Relaxed structures: Zr3C2N

In Zr3C2N, every Zr atom was replaced by Ti or Hf. Each began in the structure of Zr3C2N, and the atoms and the lattice relaxed within its symmetry.

Zr3C2N (P-3m1), relaxed in optB86b-vdW (VASP):
{"group": "P-3m1", "cell": {"a": 3.296, "c": 8.072}, "sites": [["C", "2d", "1/3", "2/3", 0.8283], ["N", "1b", 0, 0, 0.5], ["Zr", "1a", 0, 0, 0], ["Zr", "2d", "1/3", "2/3", 0.3305]]}

Ti3C2N (P-3m1), relaxed in optB86b-vdW (VASP):
{"group": "P-3m1", "cell": {"a": 3.033, "c": 7.439}, "sites": [["C", "2d", "1/3", "2/3", 0.8301], ["N", "1b", 0, 0, 0.5], ["Ti", "1a", 0, 0, 0], ["Ti", "2d", "1/3", "2/3", 0.3308]]}

Ti3C2N (P-3m1), relaxed in r2SCAN+SOC (our DFT code):
{"group": "P-3m1", "cell": {"a": 3.036, "c": 7.449}, "sites": [["C", "2d", "1/3", "2/3", 0.8296], ["N", "1b", 0, 0, 0.5], ["Ti", "1a", 0, 0, 0], ["Ti", "2d", "1/3", "2/3", 0.3301]]}

Hf3C2N (P-3m1), relaxed in optB86b-vdW (VASP):
{"group": "P-3m1", "cell": {"a": 3.252, "c": 7.959}, "sites": [["C", "2d", "1/3", "2/3", 0.8284], ["Hf", "1a", 0, 0, 0], ["Hf", "2d", "1/3", "2/3", 0.3294], ["N", "1b", 0, 0, 0.5]]}

Hf3C2N (P-3m1), relaxed in r2SCAN+SOC (our DFT code):
{"group": "P-3m1", "cell": {"a": 3.256, "c": 7.973}, "sites": [["C", "2d", "1/3", "2/3", 0.8281], ["Hf", "1a", 0, 0, 0], ["Hf", "2d", "1/3", "2/3", 0.3286], ["N", "1b", 0, 0, 0.5]]}

Ti3C2N (P-3m1), held on the lattice of Zr3C2N, relaxed in r2SCAN (our DFT code):
{"group": "P-3m1", "cell": {"a": 3.304, "c": 8.096}, "sites": [["C", "2d", "1/3", "2/3", 0.8281], ["N", "1b", 0, 0, 0.5], ["Ti", "1a", 0, 0, 0], ["Ti", "2d", "1/3", "2/3", 0.326]]}

Ti3C2N (P-3m1), held on the lattice of Zr3C2N, relaxed in optB86b-vdW (VASP):
{"group": "P-3m1", "cell": {"a": 3.296, "c": 8.072}, "sites": [["C", "2d", "1/3", "2/3", 0.8287], ["N", "1b", 0, 0, 0.5], ["Ti", "1a", 0, 0, 0], ["Ti", "2d", "1/3", "2/3", 0.3267]]}

Ti3C2N (P-3m1), held on the lattice of Zr3C2N, relaxed in r2SCAN+SOC (our DFT code):
{"group": "P-3m1", "cell": {"a": 3.304, "c": 8.095}, "sites": [["C", "2d", "1/3", "2/3", 0.8281], ["N", "1b", 0, 0, 0.5], ["Ti", "1a", 0, 0, 0], ["Ti", "2d", "1/3", "2/3", 0.326]]}
